Orthorhombic Cd7S3Te4 from first principles

Cd7S3Te4 was built from Zn7S3Te4 (Imm2; itself made from ZnTe by substitution) by replacing Zn by Cd.

How was it computed?
The DFT code relaxed the cell in r2SCAN, with the DFT code's soft PAW datasets, plane waves to 500 eV, Gaussian smearing of 0.1 eV. That geometry also served for the hybrid HSE06. A copy was also relaxed with PBEsol and the machine-learned potential MACE-MPA-0.

Computing times, on virtual CPUs of a shared AMD EPYC server
Method | k-points | One run
r2SCAN | 7×7×7 | 6.5 min on 2 CPUs
PBEsol | 7×7×7 | 5.4 min on 2 CPUs
r2SCAN+rVV10 | 7×7×7 | 2.2 min on 4 CPUs
HISS | 4×4×4 | 86 s on 8 CPUs
HSE06 | 4×4×4 | 82 s on 8 CPUs
MACE-MPA-0 | n/a | under 1 s on 1 CPU
One run is the wall time to compute the 14-atom cell from scratch, at fixed geometry with those k-points, plus any analysis of its bands, orbitals and charges, which differs between methods.

Spin-orbit coupling is left out of the properties listed below, though the crystal holds Te. The formation energy's elemental references include the S8 molecule.

Where are the atoms?
Orthorhombic, Imm2 (No. 44), with a = 4.426 Å, b = 31.272 Å, c = 6.193 Å
S 4d (0, 0.4382, 0.748), 2a (0, 0, 0.745)
Cd 4d (0, 0.2128, 0.525), 4d (0, 0.3697, 0.525), 4d (0, 0.0622, 0.471), 2b (0, 1/2, 0.470)
Te 4d (0, 0.2907, 0.750), 4d (0, 0.1340, 0.748)

What is known of its stability?
At 0 K, r2SCAN finds no imaginary vibration at the zone centre.

What does the calculation predict?
Property | r2SCAN | HSE06 | PBEsol | MACE-MPA-0
Band gap (eV) | 0.64 | 1.03 | 0.16 | n/a
Formation energy (eV/atom) | −0.645 | n/a | −0.464 | −0.524
Volume per atom (Å³) | 30.62 | n/a | 29.72 | 31.89
Bulk modulus (GPa) | n/a | n/a | 47 | 39
Shear modulus (GPa) | n/a | n/a | 15 | 14
Debye temperature from elasticity (K) | n/a | n/a | 180 | 171
Highest TO phonon at Γ (cm⁻¹) | 279 | n/a | 279 | 253

In r2SCAN the gap is direct; the valence edge is mainly Te p. The hybrid HISS in a DFT program disagrees on the band gap, giving 1.35 eV.